Relaxed structures: HfGeO4

Films of HfGeO4 with (100) faces were cut to different thicknesses. Each has the bulk's composition, and bare surfaces. Indices refer to the conventional cell of the ordered crystal (Cmmm). The in-plane lattice was held at the bulk's, and all atoms relaxed.

The (100) surface of HfGeO4 (Cmmm), 6.5 Å film, relaxed in PBE (Quantum ESPRESSO):
12
Lattice="3.0814 0 0 0 6.7133 0 0 0 19.012" pbc="T T F"
O 1.541 3.357 6.358
Hf 0 3.357 7.536
O 0 1.196 7.779
O 0 5.517 7.779
Ge 1.541 0 8.138
O 1.541 3.357 9.099
O 1.541 0 9.913
Ge 1.541 3.357 10.874
O 0 2.16 11.233
O 0 4.553 11.233
Hf 0 0 11.476
O 1.541 0 12.654
